Crystal record: HfZr3W2N6 (P-3m1)

HfZr3W2N6 was built from HfZr3Mo2N6 (P-3m1; itself made from MoN by substitution) by replacing Mo by W.

The geometry is from PBEsol (Quantum ESPRESSO, 50 Ry cutoff) under symmetry constraints. Values from the machine-learned potential MACE-MPA-0 and PBE (VASP) follow a separate relaxation.

Computing times, on virtual CPUs of a shared server
Method | k-points | One run
PBEsol (Quantum ESPRESSO) | 12×12×2 | 7.7 min on 8 CPUs
PBE (VASP) | 12×12×2 | not given
r2SCAN (VASP) | 12×12×2 | not given
HSEsol (VASP) | 7×7×1 | not given
MACE-MPA-0 | n/a | under 1 s on 1 CPU
One run is the wall time to compute the 12-atom cell from scratch, at fixed geometry with those k-points, plus any analysis of its bands, orbitals and charges, which differs between methods.

A machine-learned potential finds that this structure, once disturbed, distorts and gains at least 28 meV per atom. The density of states is a broadened average over interpolated bands, and can be 20% or more from the value at the Fermi level itself.

The crystal is trigonal (P-3m1). Its primitive cell in extended XYZ format, in Å:
12
Lattice="0 -2.5891 1.4948 0 2.5891 1.4948 -17.4393 0 0" pbc="T T T"
N -1.398 -0.863 1.495
N -4.46 0.863 1.495
N -7.168 -0.863 1.495
N -10.271 0.863 1.495
N -12.979 -0.863 1.495
N -16.041 0.863 1.495
Zr -2.915 0 0
Zr -8.72 0 0
Zr -14.524 0 0
W -5.814 0 0
W -11.625 0 0
Hf 0 0 0

Formation energy (eV/atom): PBEsol gives −1.144, MACE-MPA-0 gives −0.938, PBE gives −0.948
Volume per atom (Å³): PBEsol gives 11.25, MACE-MPA-0 gives 11.62, PBE gives 11.56
Bulk modulus (GPa): MACE-MPA-0 gives 258
Density of states within 0.4 eV of E_F (states/eV per atom): PBEsol gives 0.39, PBE gives 0.40

It has no band gap in PBEsol, and the states at the Fermi level are mainly Zr d and W d.

At 0 K, MACE-MPA-0 finds it unstable, with imaginary vibration in a supercell of 48 atoms (down to 94i cm⁻¹).